Pb2In3GaO8 (R-3m)

This crystal was built from CaIn2O4 (Fd-3m) by replacing Ca by Pb, then replacing 25% of the In by Ga in an ordered pattern.

How was it computed?
We optimised the atoms and lattice with plane-wave HSE06 in VASP, keeping the symmetry. For comparison we relaxed it with r2SCAN (VASP) and the machine-learned potential MACE-MPA-0+D3(BJ).

Computing times, on virtual CPUs of a shared AMD EPYC server
Method | k-points | One run
HSE06 (VASP) | 3×3×3 | 20 min on 16 CPUs
r2SCAN (VASP) | 5×5×5 | 4 min on 4 CPUs
SCAN (VASP) | 5×5×5 | 9.3 min on 2 CPUs
MVS (VASP) | 5×5×5 | 5.5 min on 2 CPUs
MACE-MPA-0+D3(BJ) | n/a | under 1 s on 1 CPU
One run is the wall time to compute the 14-atom cell from scratch, at fixed geometry with those k-points, plus any analysis of its bands, orbitals and charges, which differs between methods. Semilocal runs correct the energies, forces and stresses of HSE06 (VASP) for a coarse k-mesh, and a single run's time leaves them out.

Spin-orbit coupling is left out of the properties listed below, though the crystal holds Pb. The HSE06 k-mesh is coarse, which can put its gap about 0.05 eV off.

Where are the atoms?
Trigonal, R-3m (No. 166, hexagonal axes), with a = 6.777 Å, c = 15.235 Å
O 6c (0, 0, 0.2390), 18h (0.1341, 0.2682, 0.0840)
Pb 6c (0, 0, 0.3856)
Ga 3a (0, 0, 0)
In 9d (0, 1/2, 1/2)

In has 6 O at 2.19 to 2.25 Å; Ga has 6 O at 2.03 Å; Pb has 4 O at 2.23 to 2.39 Å.

What does the calculation predict?
Property | HSE06 | r2SCAN | MACE-MPA-0+D3(BJ)
Band gap (eV) | 2.45 | 1.79 | n/a
Formation energy (eV/atom) | −1.489 | −1.678 | −1.653
Volume per atom (Å³) | 14.43 | 14.50 | 14.70
Bulk modulus (GPa) | n/a | n/a | 109
Harmonic-mean electron mass (m_e) | n/a | 0.764 | n/a
Harmonic-mean hole mass (m_e) | n/a | 1.09 | n/a

In HSE06 the gap is indirect; the conduction edge is mainly In s and Pb p.

What is known of its stability?
At 0 K, MACE-MPA-0+D3(BJ) finds no imaginary vibration at the zone centre. Its HSE06 energy of mixing from PbIn2O4 and PbGa2O4 in the Fd-3m structure is −12 meV/atom.